Crystal record: ZnIn2S2Te2 (P1)

This crystal was modelled from ZnIn2S2Se2 (P1) by replacing Se by Te.

The DFT code relaxed the cell in r2SCAN, with the DFT code's soft PAW datasets, plane waves to 500 eV, Gaussian smearing of 0.02 eV. That geometry also served for the hybrid HSE06. A copy was also relaxed with PBEsol and the machine-learned potential MACE-MPA-0.

Computing times, on virtual CPUs of a shared AMD EPYC server
Method | k-points | One run
r2SCAN | 5×5×4 | 94 s on 1 CPU
PBEsol | 5×5×4 | 59 s on 1 CPU
HSE06 | 3×3×3 | 59 s on 1 CPU
MACE-MPA-0 | n/a | under 1 s on 1 CPU
One run is the wall time to compute the 7-atom cell from scratch, at fixed geometry with those k-points, plus any analysis of its bands, orbitals and charges, which differs between methods.

Spin-orbit coupling is left out of the properties listed below, though the crystal holds Te. The formation energy's elemental references include the S8 molecule.

The crystal is triclinic (P1). Its primitive cell in extended XYZ format, in Å:
7
Lattice="5.7158 0.0059 -0.0041 0.0029 5.9783 0.0665 -2.8519 -2.8023 5.9516" pbc="T T T"
S 1.305 1.397 1.433
S 1.412 -1.456 4.555
Zn 2.866 -2.706 5.906
Te -1.322 1.793 4.354
Te 4.529 4.383 1.685
In 2.857 2.814 0.081
In 2.707 0.023 2.997

Zn has 2 S at 2.35 to 2.36 and 2 Te at 2.66 to 2.67 Å; In has 2 S at 2.50 to 2.51 and 2 Te at 2.78 to 2.80 Å.

At 0 K, r2SCAN finds no imaginary vibration at the zone centre.

Property | r2SCAN | HSE06 | PBEsol | MACE-MPA-0
Band gap (eV) | 1.37 | 1.77 | 0.87 | n/a
Formation energy (eV/atom) | −0.649 | n/a | −0.468 | −0.505
Volume per atom (Å³) | 29.20 | n/a | 28.07 | 30.31
Mean static permittivity | 10.7 | n/a | n/a | n/a
Bulk modulus (GPa) | n/a | n/a | 33 | 30
Harmonic-mean electron mass (m_e) | 0.164 | n/a | 0.119 | n/a

In r2SCAN the gap is direct; the valence edge is mainly Te p and S p.